Relaxed structures: TiN

Films of TiN with (110) faces were cut to different thicknesses. Each has the bulk's composition, and bare surfaces. The in-plane lattice was held at the bulk's, and all atoms relaxed.

The (110) surface of TiN (Fm-3m), 4.5 Å film, relaxed in PBE (VASP):
6
Lattice="3.0046 0 0 0 4.2492 0 0 0 16.0047" pbc="T T F"
N 1.502 0 6.522
Ti 1.502 2.125 6.662
Ti 0 0 8.002
N 0 2.125 8.002
Ti 1.502 2.125 9.343
N 1.502 0 9.483

The (110) surface of TiN (Fm-3m), 6.0 Å film, relaxed in PBE (VASP):
8
Lattice="3.0046 0 0 0 4.2492 0 0 0 17.507" pbc="T T F"
N 1.502 0 6.534
Ti 1.502 2.125 6.677
Ti 0 0 7.924
N 0 2.125 7.96
N 1.502 0 9.547
Ti 1.502 2.125 9.583
Ti 0 0 10.83
N 0 2.125 10.973

The (110) surface of TiN (Fm-3m), 7.5 Å film, relaxed in PBE (VASP):
10
Lattice="3.0046 0 0 0 4.2492 0 0 0 19.0093" pbc="T T F"
N 1.502 0 6.537
Ti 1.502 2.125 6.688
Ti 0 0 7.896
N 0 2.125 7.985
N 1.502 0 9.505
Ti 1.502 2.125 9.505
N 0 2.125 11.025
Ti 0 0 11.113
Ti 1.502 2.125 12.321
N 1.502 0 12.473

The (110) surface of TiN (Fm-3m), 9.0 Å film, relaxed in PBE (VASP):
12
Lattice="3.0046 0 0 0 4.2492 0 0 0 20.5116" pbc="T T F"
N 1.502 0 6.532
Ti 1.502 2.125 6.676
Ti 0 0 7.904
N 0 2.125 7.986
N 1.502 0 9.513
Ti 1.502 2.125 9.484
Ti 0 0 11.028
N 0 2.125 10.999
N 1.502 0 12.525
Ti 1.502 2.125 12.608
Ti 0 0 13.836
N 0 2.125 13.98
